Computed properties of Pd2Si3 (P-3m1)

This crystal was modelled from Pt2Si3 (P-3m1; itself made from Pt2Al3 by substitution) by replacing Pt by Pd.

The geometry is from PBE (VASP, 450 eV cutoff) under symmetry constraints. Values from the machine-learned potential SevenNet-l3i5 follow a separate relaxation.

Computing times, on virtual CPUs of a shared server
Method | k-points | Work | Runs | Total CPU time
PBE (VASP) | 11×11×7 | 5 cells of 5 atoms, relaxed | 27 | 17 min
LAK (VASP) | 11×11×7 | 5 cells of 5 atoms, fixed geometry | 13 | 36 min
SevenNet-l3i5 | n/a | 5 cells of 5 atoms, relaxed, some with phonons and elastic constants | 79 | 0.5 min
This crystal was computed as one of a series. A total includes any relaxation, mostly from another method's geometry, and further runs for band edges, spin states, other properties or references, whose cells and meshes can differ.

A machine-learned potential finds that this structure, once disturbed, distorts and gains at least 138 meV per atom. The density of states is a broadened average over interpolated bands, and can be 20% or more from the value at the Fermi level itself.

Trigonal, P-3m1 (No. 164), with a = 4.016 Å, c = 5.739 Å
Si 1a (0, 0, 0), 2d (2/3, 1/3, 0.374)
Pd 2d (1/3, 2/3, 0.197)

At 0 K, SevenNet-l3i5 finds a vibration that is very soft or unstable.

Property | Method and value
Formation energy (eV/atom) | PBE gives −0.153, SevenNet-l3i5 gives −0.294
Volume per atom (Å³) | PBE gives 16.04, SevenNet-l3i5 gives 15.91
Density of states at E_F (states/eV per atom) | PBE gives 0.48

It has no band gap in PBE, and the states at the Fermi level are mainly Pd d and Si p.